Relaxed structures: MgAu8Ga2

One point defect at a time was put into MgAu8Ga2: Ga vacancy; Ga interstitial. The perfect cell has 33 atoms. Its lattice was held, and the atoms relaxed.

A neutral Ga vacancy in MgAu8Ga2 (P-1), 33-atom cell, relaxed in r2SCAN:
32
Lattice="-2.3004 4.0083 6.2229 7.6238 -2.0041 -0.0197 2.3004 8.0166 -6.2229" pbc="T T T"
Au 4.164 6.008 -4.757
Ga 6.005 8.055 -4.184
Au 2.726 8.04 -3.348
Au 7.202 6.016 -2.86
Ga 4.082 1.984 -2.162
Ga 3.896 5.978 -2.065
Au 1.151 2.012 -1.624
Au 1.176 6.006 -1.623
Au 1.16 10.017 -1.564
Au 5.78 8.036 -1.459
Au 5.825 3.993 -1.399
Au 2.822 -0.007 -0.47
Au 2.813 3.998 -0.411
Au 2.845 8.044 -0.429
Mg 0.009 0.021 0.014
Mg 7.617 2.034 -0.01
Mg 7.61 5.958 -0.003
Au 4.726 2.043 0.427
Au 4.772 5.96 0.423
Au 4.823 10.033 0.435
Au 1.807 2.01 1.34
Au 1.854 6.019 1.358
Au 6.444 0.064 1.649
Au 6.468 7.991 1.556
Au 6.329 3.982 1.658
Ga 3.739 7.98 2.059
Au 0.515 4.04 2.833
Au 0.388 7.97 2.848
Au 4.856 2.059 3.31
Au 4.8 5.932 3.308
Ga 1.757 2.061 4.063
Au 3.55 3.989 4.866

A neutral Ga interstitial in MgAu8Ga2 (P-1), 33-atom cell, relaxed in r2SCAN:
34
Lattice="-2.3004 4.0083 6.2229 7.6238 -2.0041 -0.0197 2.3004 8.0166 -6.2229" pbc="T T T"
Au 4.025 6.096 -4.834
Ga 5.99 7.772 -4.13
Au 2.468 7.919 -3.353
Au 2.687 4.147 -3.289
Au 7.243 5.873 -2.872
Au 7.467 2.103 -2.806
Ga 4.008 6.115 -2.166
Ga 3.886 9.58 -2.062
Ga 3.94 2.249 -2.031
Au 1.268 2.042 -1.512
Au 1.227 9.939 -1.54
Au 1.294 6.042 -1.43
Au 5.973 7.936 -1.399
Au 5.905 3.925 -1.329
Au 6.05 0.145 -1.246
Au 2.866 -0.017 -0.369
Au 2.829 3.996 -0.248
Au 2.847 8.032 -0.211
Mg 0.004 8.016 0.04
Mg 0.033 4.053 0.185
Au 4.785 5.998 0.273
Au 4.803 10.033 0.312
Au 4.766 2.019 0.429
Au 1.581 1.859 1.307
Au 1.659 6.094 1.46
Au 6.34 7.988 1.491
Au 6.364 -0.038 1.575
Au 6.404 4.089 1.601
Ga 3.745 4.452 2.125
Ga 3.626 7.913 2.227
Au 3.911 2.098 3.113
Au 1.419 3.916 3.169
Ga -1.147 4.008 3.152
Mg 5.298 1.959 6.101
